Computed properties of Hf4Ta4GaSi3 (P2)

This crystal was modelled from HfTaGa (Ima2) by replacing 75% of the Ga by Si in an ordered pattern.

How was it computed?
We optimised the atoms and lattice with plane-wave r2SCAN, keeping the symmetry. For comparison we relaxed it with the hybrid HSE06 and the machine-learned potential PET-OMat-S.

Computing times, on virtual CPUs of a shared Intel Xeon server
Method | k-points | One run
r2SCAN | 6×5×5 | 4.4 min on 1 CPU
r2SCAN+SOC | 6×5×5 | 3.2 min on 4 CPUs
HISS | 6×5×5 | 1.7 min on 16 CPUs
HSE06 | 6×5×5 | 3.1 min on 8 CPUs
PET-OMat-S | n/a | under 1 s on 1 CPU
One run is the wall time to compute the 12-atom cell from scratch, at fixed geometry with those k-points, plus any analysis of its bands, orbitals and charges, which differs between methods.

HSE06 tends to make a metal's bands too wide and its moments too large, so a GGA is often nearer to measurement. The density of states is a broadened average over interpolated bands, and can be 20% or more from the value at the Fermi level itself.

Where are the atoms?
data_Hf4Ta4GaSi3
_symmetry_space_group_name_H-M 'P2'
_symmetry_Int_Tables_number 3
_cell_length_a 5.147
_cell_length_b 6.349
_cell_length_c 6.367
_cell_angle_alpha 90
_cell_angle_beta 90.11
_cell_angle_gamma 90
loop_
_atom_site_label
_atom_site_fract_x
_atom_site_fract_y
_atom_site_fract_z
Si1 0 0.35 0
Si2 0.5 0.8507 0.5
Ga1 0 0.8506 0.5
Si3 0.5 0.3496 0
Hf1 0.2509 0.5018 0.6582
Hf2 0.7492 0.0055 0.1548
Ta1 0.2525 0.1899 0.3356
Ta2 0.2526 0.6841 0.1584

What does the calculation predict?
Property | r2SCAN | HSE06 | PET-OMat-S
Formation energy (eV/atom) | −0.616 | −0.647 | −0.542
Volume per atom (Å³) | 17.34 | 17.41 | 17.56
Bulk modulus (GPa) | 178 | n/a | 164
Density of states within 0.4 eV of E_F (states/eV per atom) | 0.46 | 0.40 | n/a
Shear modulus (GPa) | 125 | n/a | 95
Debye temperature from elasticity (K) | 399 | n/a | 351

It has no band gap in r2SCAN, and the states at the Fermi level are mainly Ta d and Hf d. It has none in HISS or HSE06 either.

What is known of its stability?
At 0 K, PBEsol in a DFT program finds no imaginary vibration at the zone centre. Its r2SCAN energy of mixing from HfTaGa and HfTaSi in the Ima2 structure is −3 meV/atom.